Relaxed structures: MgSc2GeO6

In MgSc2GeO6, one Sc atom in 14 (site 1 of 2) was replaced by Y or Zr. All runs used one cell of 70 atoms, in which the atoms and the lattice relaxed.

MgSc2GeO6 (R3), relaxed in HSE06:
{"group": "R3", "cell": {"a": 5.162, "c": 13.746}, "sites": [["Ge", "3a", 0, 0, 0.5173], ["Mg", "3a", 0, 0, 0.008], ["O", "9b", 0.0003, 0.6278, 0.7834], ["O", "9b", 0.0132, 0.293, 0.6102], ["Sc", "3a", 0, 0, 0.2228], ["Sc", "3a", 0, 0, 0.725]]}

MgSc2GeO6 (R3), relaxed in r2SCAN+rVV10:
{"group": "R3", "cell": {"a": 5.16, "c": 13.667}, "sites": [["Ge", "3a", 0, 0, 0.5169], ["Mg", "3a", 0, 0, 0.0091], ["O", "9b", 0.0012, 0.6263, 0.7825], ["O", "9b", 0.0159, 0.2949, 0.6099], ["Sc", "3a", 0, 0, 0.2244], ["Sc", "3a", 0, 0, 0.7263]]}

Y substituting for Sc (site 1 of 2) in MgSc2GeO6 (R3), 1 in 14, relaxed in r2SCAN:
{"group": "R3", "cell": {"a": 13.732, "c": 13.681}, "sites": [["Ge", "3a", 0, 0, 0.4839], ["Ge", "9b", 0.047, 0.8094, 0.1495], ["Ge", "9b", 0.1399, 0.4262, 0.4837], ["Mg", "3a", 0, 0, 0.9891], ["Mg", "9b", 0.0483, 0.8059, 0.6568], ["Mg", "9b", 0.1458, 0.43, 0.9916], ["O", "9b", 0.016, 0.6771, 0.2171], ["O", "9b", 0.0182, 0.3365, 0.3918], ["O", "9b", 0.0361, 0.1213, 0.3914], ["O", "9b", 0.0365, 0.4828, 0.2174], ["O", "9b", 0.0392, 0.4563, 0.5521], ["O", "9b", 0.0439, 0.1693, 0.7226], ["O", "9b", 0.0667, 0.4894, 0.8842], ["O", "9b", 0.0683, 0.1519, 0.0559], ["O", "9b", 0.1307, 0.0999, 0.5542], ["O", "9b", 0.132, 0.7398, 0.7234], ["O", "9b", 0.1327, 0.7725, 0.0572], ["O", "9b", 0.139, 0.0777, 0.8834], ["O", "9b", 0.1596, 0.106, 0.2172], ["O", "9b", 0.1647, 0.7707, 0.3898], ["Sc", "3a", 0, 0, 0.2739], ["Sc", "9b", 0.0484, 0.8116, 0.9401], ["Sc", "9b", 0.0484, 0.8095, 0.4429], ["Sc", "9b", 0.14, 0.4256, 0.2742], ["Sc", "9b", 0.1421, 0.4286, 0.7753], ["Y", "3a", 0, 0, 0.7604]]}

Zr substituting for Sc (site 1 of 2) in MgSc2GeO6 (R3), 1 in 14, spin-polarized, relaxed in HSE06:
{"group": "R3", "cell": {"a": 13.702, "c": 13.743}, "sites": [["Ge", "3a", 0, 0, 0.4835], ["Ge", "9b", 0.0473, 0.8093, 0.1492], ["Ge", "9b", 0.139, 0.4241, 0.4836], ["Mg", "3a", 0, 0, 0.9925], ["Mg", "9b", 0.0481, 0.8092, 0.658], ["Mg", "9b", 0.1437, 0.4291, 0.992], ["O", "9b", 0.0166, 0.6776, 0.2162], ["O", "9b", 0.0197, 0.3409, 0.3903], ["O", "9b", 0.0364, 0.1216, 0.3895], ["O", "9b", 0.0391, 0.1589, 0.7246], ["O", "9b", 0.0397, 0.4831, 0.2167], ["O", "9b", 0.0399, 0.4577, 0.5509], ["O", "9b", 0.0647, 0.488, 0.8828], ["O", "9b", 0.0689, 0.1526, 0.0558], ["O", "9b", 0.1316, 0.7407, 0.7231], ["O", "9b", 0.1327, 0.7729, 0.0562], ["O", "9b", 0.1327, 0.1011, 0.5491], ["O", "9b", 0.142, 0.0801, 0.8835], ["O", "9b", 0.1593, 0.1062, 0.2161], ["O", "9b", 0.1638, 0.7719, 0.3894], ["Sc", "3a", 0, 0, 0.2752], ["Sc", "9b", 0.0473, 0.8097, 0.4433], ["Sc", "9b", 0.0485, 0.8092, 0.9416], ["Sc", "9b", 0.1432, 0.4292, 0.777], ["Sc", "9b", 0.1435, 0.4277, 0.2754], ["Zr", "3a", 0, 0, 0.7781]]}

Zr substituting for Sc (site 1 of 2) in MgSc2GeO6 (R3), 1 in 14, spin-polarized, relaxed in PBEsol:
{"group": "R3", "cell": {"a": 13.718, "c": 13.76}, "sites": [["Ge", "3a", 0, 0, 0.5166], ["Ge", "9b", 0.0491, 0.2425, 0.1817], ["Ge", "9b", 0.1427, 0.7139, 0.5168], ["Mg", "3a", 0, 0, 0.0056], ["Mg", "9b", 0.0476, 0.2376, 0.6748], ["Mg", "9b", 0.1415, 0.7143, 0.0098], ["O", "9b", 0.0062, 0.657, 0.1166], ["O", "9b", 0.0098, 0.3536, 0.9439], ["O", "9b", 0.0268, 0.5607, 0.2772], ["O", "9b", 0.0323, 0.8986, 0.45], ["O", "9b", 0.0539, 0.8949, 0.7832], ["O", "9b", 0.058, 0.5921, 0.6109], ["O", "9b", 0.0582, 0.9224, 0.1161], ["O", "9b", 0.0584, 0.5616, 0.9438], ["O", "9b", 0.1222, 0.0373, 0.6108], ["O", "9b", 0.1254, 0.3729, 0.7823], ["O", "9b", 0.1515, 0.3743, 0.1154], ["O", "9b", 0.1531, 0.0684, 0.9439], ["O", "9b", 0.1533, 0.3977, 0.4497], ["O", "9b", 0.1538, 0.0388, 0.2774], ["Sc", "3a", 0, 0, 0.7252], ["Sc", "9b", 0.0476, 0.2378, 0.8899], ["Sc", "9b", 0.0496, 0.2396, 0.392], ["Sc", "9b", 0.1429, 0.7138, 0.224], ["Sc", "9b", 0.1431, 0.7157, 0.7249], ["Zr", "3a", 0, 0, 0.2247]]}

Zr substituting for Sc (site 1 of 2) in MgSc2GeO6 (R3), 1 in 14, spin-polarized, relaxed in r2SCAN:
{"group": "R3", "cell": {"a": 13.72, "c": 13.738}, "sites": [["Ge", "3a", 0, 0, 0.5165], ["Ge", "9b", 0.0484, 0.2423, 0.1825], ["Ge", "9b", 0.1426, 0.7139, 0.5173], ["Mg", "3a", 0, 0, 0.0077], ["Mg", "9b", 0.0479, 0.2376, 0.6754], ["Mg", "9b", 0.1421, 0.7147, 0.0098], ["O", "9b", 0.0059, 0.6556, 0.1165], ["O", "9b", 0.0076, 0.3534, 0.943], ["O", "9b", 0.0265, 0.5598, 0.2769], ["O", "9b", 0.0312, 0.8986, 0.4503], ["O", "9b", 0.0535, 0.8937, 0.7832], ["O", "9b", 0.057, 0.5925, 0.6102], ["O", "9b", 0.0597, 0.5624, 0.9433], ["O", "9b", 0.0611, 0.9219, 0.1159], ["O", "9b", 0.1217, 0.036, 0.6103], ["O", "9b", 0.1242, 0.3732, 0.7819], ["O", "9b", 0.1503, 0.3728, 0.1158], ["O", "9b", 0.1521, 0.0688, 0.9437], ["O", "9b", 0.1548, 0.3986, 0.4498], ["O", "9b", 0.1581, 0.0397, 0.2757], ["Sc", "3a", 0, 0, 0.7256], ["Sc", "9b", 0.0473, 0.2376, 0.8906], ["Sc", "9b", 0.0493, 0.2393, 0.3922], ["Sc", "9b", 0.1428, 0.7153, 0.7258], ["Sc", "9b", 0.143, 0.714, 0.2244], ["Zr", "3a", 0, 0, 0.2244]]}

Zr substituting for Sc (site 1 of 2) in MgSc2GeO6 (R3), 1 in 14, spin-polarized, relaxed in r2SCAN+rVV10:
{"group": "R3", "cell": {"a": 13.695, "c": 13.677}, "sites": [["Ge", "3a", 0, 0, 0.4837], ["Ge", "9b", 0.0472, 0.8093, 0.1495], ["Ge", "9b", 0.1394, 0.4244, 0.4843], ["Mg", "3a", 0, 0, 0.9918], ["Mg", "9b", 0.048, 0.8088, 0.6566], ["Mg", "9b", 0.1437, 0.4291, 0.991], ["O", "9b", 0.0173, 0.6778, 0.2172], ["O", "9b", 0.02, 0.3406, 0.3904], ["O", "9b", 0.0356, 0.1216, 0.3897], ["O", "9b", 0.0393, 0.4838, 0.2178], ["O", "9b", 0.0396, 0.4572, 0.5517], ["O", "9b", 0.0401, 0.1588, 0.7244], ["O", "9b", 0.0656, 0.4883, 0.8839], ["O", "9b", 0.0688, 0.1518, 0.0563], ["O", "9b", 0.1309, 0.7409, 0.7232], ["O", "9b", 0.1326, 0.1017, 0.55], ["O", "9b", 0.1336, 0.7738, 0.0565], ["O", "9b", 0.1391, 0.0778, 0.8844], ["O", "9b", 0.1601, 0.1064, 0.2171], ["O", "9b", 0.164, 0.7706, 0.3901], ["Sc", "3a", 0, 0, 0.274], ["Sc", "9b", 0.0473, 0.8097, 0.4417], ["Sc", "9b", 0.0486, 0.8095, 0.9404], ["Sc", "9b", 0.1431, 0.4291, 0.7755], ["Sc", "9b", 0.1433, 0.4274, 0.2741], ["Zr", "3a", 0, 0, 0.7749]]}
